Computed properties of Ag3InBi2O6 (C2/m)

This crystal was derived from AgInO2 (R-3m) by replacing 66.7% of the In by Bi in an ordered pattern.

We optimised the atoms and lattice with plane-wave PBEsol, keeping the symmetry. For comparison we relaxed it with the machine-learned potential SevenNet-0.

Computing times, on virtual CPUs of a shared Intel Xeon (Granite Rapids) server
Method | k-points | One run
PBEsol | 5×5×4 | 2.1 min on 1 CPU
SevenNet-0 | n/a | under 1 s on 1 CPU
One run is the wall time to compute the 12-atom cell from scratch, at fixed geometry with those k-points, plus any analysis of its bands, orbitals and charges, which differs between methods.

A machine-learned potential finds that this structure, once disturbed, distorts and gains at least 17 meV per atom. Spin-orbit coupling is left out of the properties listed below, though the crystal holds Bi. In PBEsol, the valence edge lies off the points of symmetry and was only roughly located, which at times puts the hole mass 10% or more off.

Monoclinic, C2/m (No. 12), with a = 6.084 Å, b = 10.585 Å, c = 6.614 Å, β = 108.1°
O 4i (0.127, 0, 0.325), 8j (0.096, 0.3460, 0.325)
Ag 4g (0, 0.3538, 0), 2a (0, 0, 0)
Bi 4h (0, 0.1666, 1/2)
In 2d (0, 1/2, 1/2)

In has 6 O at 2.18 to 2.20 Å; Bi has 6 O at 2.37 to 2.39 Å.

At 0 K, PBEsol finds it unstable, with imaginary vibration at the zone centre (down to 142i cm⁻¹).

Property | Method and value
Band gap (eV) | PBEsol gives 1.46
Formation energy (eV/atom) | PBEsol gives −0.852, SevenNet-0 gives −0.895
Volume per atom (Å³) | PBEsol gives 16.87, SevenNet-0 gives 17.68
Harmonic-mean hole mass (m_e) | PBEsol gives 1.52

In PBEsol the gap is indirect; the valence edge is mainly O p; the conduction edge is mainly Bi p.